Relaxed structures: GeSc2Se2Te2

Hydrostatic pressure was applied to GeSc2Se2Te2. The atoms and the lattice relaxed at each pressure.

GeSc2Se2Te2 (R-3m), unstable to distortion according to a learned potential, relaxed in PBE+D3(BJ) (VASP):
{"group": "R-3m", "cell": {"a": 3.784, "c": 46.096}, "sites": [["Ge", "3a", 0, 0, 0], ["Sc", "6c", 0, 0, 0.1339], ["Se", "6c", 0, 0, 0.4376], ["Te", "6c", 0, 0, 0.2956]]}

GeSc2Se2Te2 (R-3m), unstable to distortion according to a learned potential, relaxed in r2SCAN+rVV10 (VASP):
{"group": "R-3m", "cell": {"a": 3.838, "c": 47.546}, "sites": [["Ge", "3a", 0, 0, 0], ["Sc", "6c", 0, 0, 0.1335], ["Se", "6c", 0, 0, 0.4392], ["Te", "6c", 0, 0, 0.2976]]}

GeSc2Se2Te2 (R-3m), at 1 GPa, relaxed in PBE+D3(BJ) (VASP):
{"group": "R-3m", "cell": {"a": 3.747, "c": 45.35}, "sites": [["Ge", "3a", 0, 0, 0], ["Sc", "6c", 0, 0, 0.1341], ["Se", "6c", 0, 0, 0.4367], ["Te", "6c", 0, 0, 0.2947]]}

GeSc2Se2Te2 (R-3m), at 1 GPa, relaxed in LDA (CP2K):
{"group": "R-3m", "cell": {"a": 3.741, "c": 45.166}, "sites": [["Ge", "3a", 0, 0, 0], ["Sc", "6c", 0, 0, 0.1338], ["Se", "6c", 0, 0, 0.4377], ["Te", "6c", 0, 0, 0.2953]]}

GeSc2Se2Te2 (R-3m), at 2 GPa, relaxed in PBE+D3(BJ) (VASP):
{"group": "R-3m", "cell": {"a": 3.713, "c": 44.831}, "sites": [["Ge", "3a", 0, 0, 0], ["Sc", "6c", 0, 0, 0.1343], ["Se", "6c", 0, 0, 0.4361], ["Te", "6c", 0, 0, 0.2941]]}

GeSc2Se2Te2 (R-3m), at 2 GPa, relaxed in LDA (CP2K):
{"group": "R-3m", "cell": {"a": 3.711, "c": 44.573}, "sites": [["Ge", "3a", 0, 0, 0], ["Sc", "6c", 0, 0, 0.134], ["Se", "6c", 0, 0, 0.437], ["Te", "6c", 0, 0, 0.2946]]}

GeSc2Se2Te2 (R-3m), at 3 GPa, relaxed in PBE+D3(BJ) (VASP):
{"group": "R-3m", "cell": {"a": 3.681, "c": 44.449}, "sites": [["Ge", "3a", 0, 0, 0], ["Sc", "6c", 0, 0, 0.1345], ["Se", "6c", 0, 0, 0.4356], ["Te", "6c", 0, 0, 0.2935]]}

GeSc2Se2Te2 (R-3m), at 3 GPa, relaxed in LDA (CP2K):
{"group": "R-3m", "cell": {"a": 3.684, "c": 44.115}, "sites": [["Ge", "3a", 0, 0, 0], ["Sc", "6c", 0, 0, 0.1342], ["Se", "6c", 0, 0, 0.4365], ["Te", "6c", 0, 0, 0.294]]}

GeSc2Se2Te2 (R-3m), at 4 GPa, relaxed in PBE+D3(BJ) (VASP):
{"group": "R-3m", "cell": {"a": 3.652, "c": 44.161}, "sites": [["Ge", "3a", 0, 0, 0], ["Sc", "6c", 0, 0, 0.1348], ["Se", "6c", 0, 0, 0.4352], ["Te", "6c", 0, 0, 0.293]]}

GeSc2Se2Te2 (R-3m), at 4 GPa, relaxed in r2SCAN+rVV10 (VASP):
{"group": "R-3m", "cell": {"a": 3.727, "c": 44.858}, "sites": [["Ge", "3a", 0, 0, 0], ["Sc", "6c", 0, 0, 0.1337], ["Se", "6c", 0, 0, 0.4362], ["Te", "6c", 0, 0, 0.2952]]}

GeSc2Se2Te2 (R-3m), at 4 GPa, relaxed in LDA (CP2K):
{"group": "R-3m", "cell": {"a": 3.659, "c": 43.748}, "sites": [["Ge", "3a", 0, 0, 0], ["Sc", "6c", 0, 0, 0.1345], ["Se", "6c", 0, 0, 0.4361], ["Te", "6c", 0, 0, 0.2936]]}
